Computed properties of Ti2SeTe3 (P3m1)

Ti2SeTe3 was modelled from Mo2SeTe3 (P3m1) by replacing Mo by Ti.

PBE+D3(BJ): plane-wave DFT (our DFT code), gave the structure
LDA+SOC: plane-wave DFT (GPAW), at the PBE+D3(BJ) geometry
r2SCAN+rVV10: meta-GGA DFT (VASP), relaxed for itself

Computing times, on virtual CPUs of a shared Intel Xeon (Granite Rapids) server
Method | k-points | One run
PBE+D3(BJ) (our DFT code) | 12×12×3 | 90 s on 1 CPU
LDA+SOC (GPAW) | 12×12×3 | not given
r2SCAN+rVV10 (VASP) | 12×12×3 | not given
HSE06 (our DFT code) | 7×7×2 | 2.7 min on 2 CPUs
One run is the wall time to compute the 6-atom cell from scratch, at fixed geometry with those k-points, plus any analysis of its bands, orbitals and charges, which differs between methods.

The density of states is a broadened average over interpolated bands, and can be 20% or more from the value at the Fermi level itself.

The crystal is trigonal (P3m1). Its primitive cell in fractional coordinates:
a, b, c = 3.622, 3.622, 13.123 Å; α, β, γ = 90°, 90°, 120°
Se 0 0 0.1233
Ti 0 0 0.755
Ti 0.6667 0.3333 0.2346
Te 0.6667 0.3333 0.8922
Te 0.6667 0.3333 0.6177
Te 0 0 0.3772

At 0 K, PBE+D3(BJ) finds no imaginary vibration at the zone centre.

Property | Method and value
Formation energy (eV/atom) | PBE+D3(BJ) gives −0.684, r2SCAN+rVV10 gives −0.827
Volume per atom (Å³) | PBE+D3(BJ) gives 24.85, r2SCAN+rVV10 gives 26.85
Bulk modulus (GPa) | PBE+D3(BJ) gives 38
Density of states at E_F (states/eV per atom) | PBE+D3(BJ) gives 0.41, LDA+SOC gives 0.48, r2SCAN+rVV10 gives 0.16
Shear modulus (GPa) | PBE+D3(BJ) gives 13
Highest phonon at Γ (cm⁻¹) | PBE+D3(BJ) gives 292

It has no band gap in PBE+D3(BJ), and the states at the Fermi level are mainly Ti d and Te p.